Relaxed structures: GeSiC2

In GeSiC2, one Ge atom in 8 was replaced by Ga, In or Sb. All runs used one cell of 32 atoms, in which the atoms and the lattice relaxed.

Ga substituting for Ge in GeSiC2 (P-4m2), 1 in 8, spin-polarized, relaxed in r2SCAN (VASP):
{"group": "I-42m", "cell": {"a": 8.923, "c": 8.952}, "sites": [["C", "8i", 0.1248, 0.1248, 0.1318], ["C", "8i", 0.1273, 0.1273, 0.6354], ["C", "16j", 0.1242, 0.3748, 0.3686], ["Ga", "2b", 0, 0, 0.5], ["Ge", "2a", 0, 0, 0], ["Ge", "4c", 0, 0.5, 0], ["Ge", "8i", 0.249, 0.249, 0.5005], ["Si", "16j", 0.0009, 0.2496, 0.75]]}

Ga substituting for Ge in GeSiC2 (P-4m2), 1 in 8, spin-polarized, relaxed in PBE (GPAW):
{"group": "I-42m", "cell": {"a": 9.007, "c": 9.041}, "sites": [["C", "8i", 0.1247, 0.1247, 0.1322], ["C", "8i", 0.1281, 0.1281, 0.6367], ["C", "16j", 0.1241, 0.3747, 0.3683], ["Ga", "2b", 0, 0, 0.5], ["Ge", "2a", 0, 0, 0], ["Ge", "4c", 0, 0.5, 0], ["Ge", "8i", 0.2492, 0.2492, 0.5005], ["Si", "16j", 0.001, 0.2498, 0.7502]]}

In substituting for Ge in GeSiC2 (P-4m2), 1 in 8, spin-polarized, relaxed in r2SCAN (VASP):
{"group": "I-42m", "cell": {"a": 8.974, "c": 9.015}, "sites": [["C", "8i", 0.1238, 0.1238, 0.132], ["C", "8i", 0.1353, 0.1353, 0.644], ["C", "16j", 0.1228, 0.3745, 0.3698], ["Ge", "2a", 0, 0, 0], ["Ge", "4c", 0, 0.5, 0], ["Ge", "8i", 0.2492, 0.2492, 0.0007], ["In", "2b", 0, 0, 0.5], ["Si", "16j", 0.0018, 0.2517, 0.752]]}

Sb substituting for Ge in GeSiC2 (P-4m2), 1 in 8, relaxed in r2SCAN (VASP):
{"group": "I-42m", "cell": {"a": 8.961, "c": 9.014}, "sites": [["C", "8i", 0.1242, 0.1242, 0.1323], ["C", "8i", 0.132, 0.132, 0.6392], ["C", "16j", 0.1239, 0.3749, 0.369], ["Ge", "2a", 0, 0, 0], ["Ge", "4c", 0, 0.5, 0], ["Ge", "8i", 0.2472, 0.2472, 0.9992], ["Sb", "2b", 0, 0, 0.5], ["Si", "16j", 0.0005, 0.2528, 0.2473]]}

Sb substituting for Ge in GeSiC2 (P-4m2), 1 in 8, relaxed in PBE (GPAW):
{"group": "I-42m", "cell": {"a": 9.036, "c": 9.09}, "sites": [["C", "8i", 0.1242, 0.1242, 0.1327], ["C", "8i", 0.1313, 0.1313, 0.6389], ["C", "16j", 0.124, 0.3749, 0.3685], ["Ge", "2a", 0, 0, 0], ["Ge", "4c", 0, 0.5, 0], ["Ge", "8i", 0.2473, 0.2473, 0.999], ["Sb", "2b", 0, 0, 0.5], ["Si", "16j", 0.0006, 0.2526, 0.2474]]}
